Relaxed structures: Cu2ZnSnSe4

A uniaxial stress strained Cu2ZnSnSe4 along [001]. Positive strain is tensile. The atoms and the rest of the lattice relaxed, so that the only stress is the imposed one.

Cu2ZnSnSe4 (I-42m), -1% uniaxial strain along [001], relaxed in PBEsol (GPAW):
{"group": "I-42m", "cell": {"a": 5.688, "c": 11.216}, "sites": [["Cu", "4d", 0, 0.5, 0.25], ["Se", "8i", 0.2397, 0.2397, 0.8641], ["Sn", "2b", 0, 0, 0.5], ["Zn", "2a", 0, 0, 0]]}

Cu2ZnSnSe4 (I-42m), -2% uniaxial strain along [001], relaxed in PBEsol (GPAW):
{"group": "I-42m", "cell": {"a": 5.711, "c": 11.103}, "sites": [["Cu", "4d", 0, 0.5, 0.25], ["Se", "8i", 0.2397, 0.2397, 0.8639], ["Sn", "2b", 0, 0, 0.5], ["Zn", "2a", 0, 0, 0]]}

Cu2ZnSnSe4 (I-42m), -3% uniaxial strain along [001], relaxed in PBEsol (GPAW):
{"group": "I-42m", "cell": {"a": 5.734, "c": 10.99}, "sites": [["Cu", "4d", 0, 0.5, 0.25], ["Se", "8i", 0.2398, 0.2398, 0.8636], ["Sn", "2b", 0, 0, 0.5], ["Zn", "2a", 0, 0, 0]]}

Cu2ZnSnSe4 (I-42m), -3% uniaxial strain along [001], other dimensions held, relaxed in PBEsol (GPAW):
{"group": "I-42m", "cell": {"a": 5.665, "c": 10.99}, "sites": [["Cu", "4d", 0, 0.5, 0.25], ["Se", "8i", 0.2393, 0.2393, 0.8637], ["Sn", "2b", 0, 0, 0.5], ["Zn", "2a", 0, 0, 0]]}
